Tetragonal V7Cr from first principles

V7Cr was derived from Cr (Pm-3n) by replacing 87.5% of the Cr by V in an ordered pattern.

How was it computed?
Structure relaxed by r2SCAN in a DFT program. Relaxed separately: the hybrid HSE06, PBEsol and the machine-learned potential SevenNet-0.

Computing times, on virtual CPUs of a shared AMD EPYC server
Method | k-points | One run
r2SCAN | 8×8×8 | 70 s on 1 CPU
PBEsol | 8×8×8 | 53 s on 1 CPU
r2SCAN+rVV10 | 8×8×8 | 34 s on 1 CPU
HISS | 7×7×7 | 50 s on 6 CPUs
HSE06 | 7×7×7 | 47 s on 6 CPUs
SevenNet-0 | n/a | under 1 s on 1 CPU
One run is the wall time to compute the 8-atom cell from scratch, at fixed geometry with those k-points, plus any analysis of its bands, orbitals and charges, which differs between methods.

The properties listed below are for a state with no moment on Cr. HSE06 tends to make a metal's bands too wide and its moments too large, so a GGA is often nearer to measurement. The density of states is a broadened average over interpolated bands, and can be 20% or more from the value at the Fermi level itself.

Where are the atoms?
The crystal is tetragonal (P-4m2). Its primitive cell in extended XYZ format, in Å:
8
Lattice="4.7499 0 0 0 4.7499 0 0 0 4.6948" pbc="T T T"
V 0 0 0.12
V 2.375 2.375 2.227
V 1.187 0 2.414
V 3.563 0 2.414
V 2.375 3.562 4.628
V 2.375 1.188 4.628
V 0 2.375 3.521
Cr 0 2.375 1.174

What does the calculation predict?
Property | r2SCAN | HSE06 | PBEsol | SevenNet-0
Formation energy (eV/atom) | 0.078 | n/a | 0.054 | −0.052
Volume per atom (Å³) | 13.24 | 13.01 | 12.96 | 13.32
Bulk modulus (GPa) | n/a | n/a | 203 | 198
Density of states within 0.4 eV of E_F (states/eV per atom) | 1.18 | 0.66 | 1.32 | n/a
Shear modulus (GPa) | n/a | n/a | 27 | 40
Debye temperature from elasticity (K) | n/a | n/a | 295 | 358

It has no band gap in r2SCAN, and the states at the Fermi level are mainly V d. It has none in HISS or HSE06 either.

What is known of its stability?
At 0 K, r2SCAN finds no imaginary vibration at the zone centre, though the hybrid HISS in a DFT program finds almost no stiffness against one strain. In r2SCAN it is unstable against its elements.